Relaxed structures: CdNi3O4

Shear strain was applied to CdNi3O4 between [100] and [001]. The strain is the decrease of the right angle between them, in hundredths of a radian. Indices refer to the conventional cell of the ordered crystal (C2/m). Only the atoms relaxed in the strained cells.

CdNi3O4 (C2/m), +0.75% shear strain between [100] and [001], spin-polarized, relaxed in PBEsol (VASP):
{"group": "C2/m", "cell": {"a": 8.56, "b": 6.083, "c": 3.026, "beta": 90.12}, "sites": [["Cd", "2d", 0, 0.5, 0.5], ["Ni", "2c", 0, 0, 0.5], ["Ni", "4e", 0.25, 0.25, 0], ["O", "4g", 0, 0.2217, 0], ["O", "4i", 0.2355, 0, 0.5051]]}

CdNi3O4 (C2/m), +1.5% shear strain between [100] and [001], spin-polarized, relaxed in PBEsol (VASP):
{"group": "C2/m", "cell": {"a": 8.56, "b": 6.083, "c": 3.026, "beta": 90.31}, "sites": [["Cd", "2d", 0, 0.5, 0.5], ["Ni", "2c", 0, 0, 0.5], ["Ni", "4e", 0.25, 0.25, 0], ["O", "4g", 0, 0.2218, 0], ["O", "4i", 0.2356, 0, 0.4996]]}

CdNi3O4 (C2/m), +2.25% shear strain between [100] and [001], spin-polarized, relaxed in PBEsol (VASP):
{"group": "C2/m", "cell": {"a": 8.56, "b": 6.083, "c": 3.026, "beta": 90.74}, "sites": [["Cd", "2d", 0, 0.5, 0.5], ["Ni", "2c", 0, 0, 0.5], ["Ni", "4e", 0.25, 0.25, 0], ["O", "4g", 0, 0.2218, 0], ["O", "4i", 0.2356, 0, 0.5041]]}
